Relaxed structures: TaSi3C4

In TaSi3C4, one Si atom in 12 (site 2 of 3) was replaced by B, V or Mo. All runs used one cell of 32 atoms, in which the atoms and the lattice relaxed.

B substituting for Si (site 2 of 3) in TaSi3C4 (P3m1), 1 in 12, relaxed in PBEsol (VASP):
{"group": "P3m1", "cell": {"a": 6.26, "c": 10.427}, "sites": [["B", "1a", 0, 0, 0.4556], ["C", "1a", 0, 0, 0.3005], ["C", "1b", "1/3", "2/3", 0.5008], ["C", "1b", "1/3", "2/3", 0.9845], ["C", "1c", "2/3", "1/3", 0.7416], ["C", "3d", 0.167, 0.334, 0.7428], ["C", "3d", 0.3179, 0.1589, 0.5023], ["C", "3d", 0.3337, 0.1669, 0.9828], ["C", "3d", 0.505, 0.0101, 0.2655], ["Si", "1b", "1/3", "2/3", 0.6854], ["Si", "1c", "2/3", "1/3", 0.925], ["Si", "3d", 0.1661, 0.3322, 0.9263], ["Si", "3d", 0.3318, 0.1659, 0.6842], ["Si", "3d", 0.5018, 0.0037, 0.4499], ["Ta", "1b", "1/3", "2/3", 0.1883], ["Ta", "3d", 0.3082, 0.1541, 0.1882]]}

V substituting for Si (site 2 of 3) in TaSi3C4 (P3m1), 1 in 12, spin-polarized, relaxed in PBEsol (VASP):
{"group": "P3m1", "cell": {"a": 6.305, "c": 10.573}, "sites": [["C", "1a", 0, 0, 0.26], ["C", "1b", "1/3", "2/3", 0.5087], ["C", "1b", "1/3", "2/3", 0.9805], ["C", "1c", "2/3", "1/3", 0.7451], ["C", "3d", 0.0065, 0.5032, 0.2729], ["C", "3d", 0.1667, 0.3334, 0.7446], ["C", "3d", 0.3331, 0.1665, 0.981], ["C", "3d", 0.3398, 0.1699, 0.508], ["Si", "1b", "1/3", "2/3", 0.6897], ["Si", "1c", "2/3", "1/3", 0.928], ["Si", "3d", 0.0006, 0.5003, 0.451], ["Si", "3d", 0.1661, 0.3322, 0.9268], ["Si", "3d", 0.3326, 0.1663, 0.6891], ["Ta", "1b", "1/3", "2/3", 0.1834], ["Ta", "3d", 0.3415, 0.1708, 0.1843], ["V", "1a", 0, 0, 0.4399]]}

Mo substituting for Si (site 2 of 3) in TaSi3C4 (P3m1), 1 in 12, relaxed in PBEsol (VASP):
{"group": "P3m1", "cell": {"a": 6.307, "c": 10.63}, "sites": [["C", "1a", 0, 0, 0.251], ["C", "1b", "1/3", "2/3", 0.5108], ["C", "1b", "1/3", "2/3", 0.9823], ["C", "1c", "2/3", "1/3", 0.7452], ["C", "3d", 0.0055, 0.5028, 0.2754], ["C", "3d", 0.1669, 0.3338, 0.7454], ["C", "3d", 0.3335, 0.1668, 0.979], ["C", "3d", 0.3425, 0.1712, 0.5101], ["Mo", "1a", 0, 0, 0.434], ["Si", "1b", "1/3", "2/3", 0.6903], ["Si", "1c", "2/3", "1/3", 0.9275], ["Si", "3d", 0.0019, 0.5009, 0.4517], ["Si", "3d", 0.1662, 0.3325, 0.9269], ["Si", "3d", 0.3328, 0.1664, 0.6909], ["Ta", "1b", "1/3", "2/3", 0.186], ["Ta", "3d", 0.3465, 0.1732, 0.1809]]}
